Relaxed structures: K2Mg2Si2O7

Hydrostatic pressure was applied to K2Mg2Si2O7. The atoms and the lattice relaxed at each pressure.

K2Mg2Si2O7 (P-31m), relaxed in LDA (VASP):
{"group": "P-31m", "cell": {"a": 5.026, "c": 6.516}, "sites": [["K", "2c", "1/3", "2/3", 0], ["Mg", "2d", "1/3", "2/3", 0.5], ["O", "1a", 0, 0, 0], ["O", "6k", 0, 0.3149, 0.3195], ["Si", "2e", 0, 0, 0.259]]}

K2Mg2Si2O7 (P-31m), relaxed in SCAN (VASP):
{"group": "P-31m", "cell": {"a": 5.061, "c": 6.572}, "sites": [["K", "2c", "1/3", "2/3", 0], ["Mg", "2d", "1/3", "2/3", 0.5], ["O", "1a", 0, 0, 0], ["O", "6k", 0, 0.3114, 0.3195], ["Si", "2e", 0, 0, 0.2576]]}

K2Mg2Si2O7 (P-31m), at 1.5 GPa, relaxed in HSE06 (our DFT code):
{"group": "P-31m", "cell": {"a": 5.069, "c": 6.566}, "sites": [["K", "2c", "1/3", "2/3", 0], ["Mg", "2d", "1/3", "2/3", 0.5], ["O", "1a", 0, 0, 0], ["O", "6k", 0, 0.3106, 0.319], ["Si", "2e", 0, 0, 0.2576]]}

K2Mg2Si2O7 (P-31m), at 1.5 GPa, relaxed in PBEsol (our DFT code):
{"group": "P-31m", "cell": {"a": 5.064, "c": 6.56}, "sites": [["K", "2c", "1/3", "2/3", 0], ["Mg", "2d", "1/3", "2/3", 0.5], ["O", "1a", 0, 0, 0], ["O", "6k", 0, 0.3132, 0.3187], ["Si", "2e", 0, 0, 0.2586]]}

K2Mg2Si2O7 (P-31m), at 1.5 GPa, relaxed in r2SCAN (our DFT code):
{"group": "P-31m", "cell": {"a": 5.058, "c": 6.569}, "sites": [["K", "2c", "1/3", "2/3", 0], ["Mg", "2d", "1/3", "2/3", 0.5], ["O", "1a", 0, 0, 0], ["O", "6k", 0, 0.3116, 0.319], ["Si", "2e", 0, 0, 0.2576]]}

K2Mg2Si2O7 (P-31m), at 1.5 GPa, relaxed in SCAN (VASP):
{"group": "P-31m", "cell": {"a": 5.04, "c": 6.551}, "sites": [["K", "2c", "1/3", "2/3", 0], ["Mg", "2d", "1/3", "2/3", 0.5], ["O", "1a", 0, 0, 0], ["O", "6k", 0, 0.3123, 0.3195], ["Si", "2e", 0, 0, 0.2577]]}

K2Mg2Si2O7 (P-31m), at 3 GPa, relaxed in HSE06 (our DFT code):
{"group": "P-31m", "cell": {"a": 5.047, "c": 6.544}, "sites": [["K", "2c", "1/3", "2/3", 0], ["Mg", "2d", "1/3", "2/3", 0.5], ["O", "1a", 0, 0, 0], ["O", "6k", 0, 0.3115, 0.319], ["Si", "2e", 0, 0, 0.2578]]}

K2Mg2Si2O7 (P-31m), at 3 GPa, relaxed in PBEsol (our DFT code):
{"group": "P-31m", "cell": {"a": 5.042, "c": 6.538}, "sites": [["K", "2c", "1/3", "2/3", 0], ["Mg", "2d", "1/3", "2/3", 0.5], ["O", "1a", 0, 0, 0], ["O", "6k", 0, 0.3142, 0.3187], ["Si", "2e", 0, 0, 0.2588]]}

K2Mg2Si2O7 (P-31m), at 3 GPa, relaxed in r2SCAN (our DFT code):
{"group": "P-31m", "cell": {"a": 5.037, "c": 6.548}, "sites": [["K", "2c", "1/3", "2/3", 0], ["Mg", "2d", "1/3", "2/3", 0.5], ["O", "1a", 0, 0, 0], ["O", "6k", 0, 0.3125, 0.319], ["Si", "2e", 0, 0, 0.2578]]}

K2Mg2Si2O7 (P-31m), at 3 GPa, relaxed in SCAN (VASP):
{"group": "P-31m", "cell": {"a": 5.02, "c": 6.531}, "sites": [["K", "2c", "1/3", "2/3", 0], ["Mg", "2d", "1/3", "2/3", 0.5], ["O", "1a", 0, 0, 0], ["O", "6k", 0, 0.3131, 0.3195], ["Si", "2e", 0, 0, 0.2579]]}

K2Mg2Si2O7 (P-31m), at 4.5 GPa, relaxed in HSE06 (our DFT code):
{"group": "P-31m", "cell": {"a": 5.027, "c": 6.524}, "sites": [["K", "2c", "1/3", "2/3", 0], ["Mg", "2d", "1/3", "2/3", 0.5], ["O", "1a", 0, 0, 0], ["O", "6k", 0, 0.3124, 0.319], ["Si", "2e", 0, 0, 0.258]]}

K2Mg2Si2O7 (P-31m), at 4.5 GPa, relaxed in PBEsol (our DFT code):
{"group": "P-31m", "cell": {"a": 5.021, "c": 6.517}, "sites": [["K", "2c", "1/3", "2/3", 0], ["Mg", "2d", "1/3", "2/3", 0.5], ["O", "1a", 0, 0, 0], ["O", "6k", 0, 0.3152, 0.3186], ["Si", "2e", 0, 0, 0.2589]]}

K2Mg2Si2O7 (P-31m), at 4.5 GPa, relaxed in r2SCAN (our DFT code):
{"group": "P-31m", "cell": {"a": 5.017, "c": 6.529}, "sites": [["K", "2c", "1/3", "2/3", 0], ["Mg", "2d", "1/3", "2/3", 0.5], ["O", "1a", 0, 0, 0], ["O", "6k", 0, 0.3133, 0.319], ["Si", "2e", 0, 0, 0.258]]}

K2Mg2Si2O7 (P-31m), at 4.5 GPa, relaxed in LDA (VASP):
{"group": "P-31m", "cell": {"a": 4.967, "c": 6.458}, "sites": [["K", "2c", "1/3", "2/3", 0], ["Mg", "2d", "1/3", "2/3", 0.5], ["O", "1a", 0, 0, 0], ["O", "6k", 0, 0.3175, 0.3194], ["Si", "2e", 0, 0, 0.2595]]}

K2Mg2Si2O7 (P-31m), at 4.5 GPa, relaxed in SCAN (VASP):
{"group": "P-31m", "cell": {"a": 5.001, "c": 6.512}, "sites": [["K", "2c", "1/3", "2/3", 0], ["Mg", "2d", "1/3", "2/3", 0.5], ["O", "1a", 0, 0, 0], ["O", "6k", 0, 0.314, 0.3195], ["Si", "2e", 0, 0, 0.2581]]}
